Computed properties of Ru2CoNiSi8 (P4mm)

The starting structure is that of CoSi2 (Fm-3m), with 1/2 of the Co replaced by Ru and 1/4 of the Co replaced by Ni in one ordered arrangement.

We optimised the atoms and lattice with plane-wave PBE in VASP, keeping the symmetry. For comparison we relaxed it with the machine-learned potential PET-OMat-S.

Computing times, on virtual CPUs of a shared server
Method | k-points | One run
PBE (VASP) | 8×8×3 | 3.8 min on 1 CPU
SCAN (VASP) | 8×8×3 | 9.1 min on 4 CPUs
PET-OMat-S | n/a | under 1 s on 1 CPU
One run is the wall time to compute the 12-atom cell from scratch, at fixed geometry with those k-points, plus any analysis of its bands, orbitals and charges, which differs between methods.

A machine-learned potential finds that this structure, once disturbed, distorts and gains at least 48 meV per atom. The density of states is a broadened average over interpolated bands, and can be 20% or more from the value at the Fermi level itself. The properties listed below are for a state with no moment on Co or Ni.

data_Ru2CoNiSi8
_symmetry_space_group_name_H-M 'P4mm'
_symmetry_Int_Tables_number 99
_cell_length_a 3.796
_cell_length_b 3.796
_cell_length_c 11.736
_cell_angle_alpha 90
_cell_angle_beta 90
_cell_angle_gamma 90
loop_
_atom_site_label
_atom_site_fract_x
_atom_site_fract_y
_atom_site_fract_z
Si1 0 0.5 0.396
Si2 0 0.5 0.1251
Si3 0 0.5 0.6224
Si4 0 0.5 0.8572
Co1 0 0 0.5112
Ni1 0.5 0.5 0.739
Ru1 0 0 0.9893
Ru2 0.5 0.5 0.2592

At 0 K, PET-OMat-S finds it unstable, with imaginary vibration in a supercell of 48 atoms (down to 161i cm⁻¹).

Formation energy (eV/atom): PBE gives −0.348, PET-OMat-S gives −0.354
Volume per atom (Å³): PBE gives 14.09, PET-OMat-S gives 14.14
Bulk modulus (GPa): PET-OMat-S gives 155
Density of states within 0.4 eV of E_F (states/eV per atom): PBE gives 0.41

It has no band gap in PBE.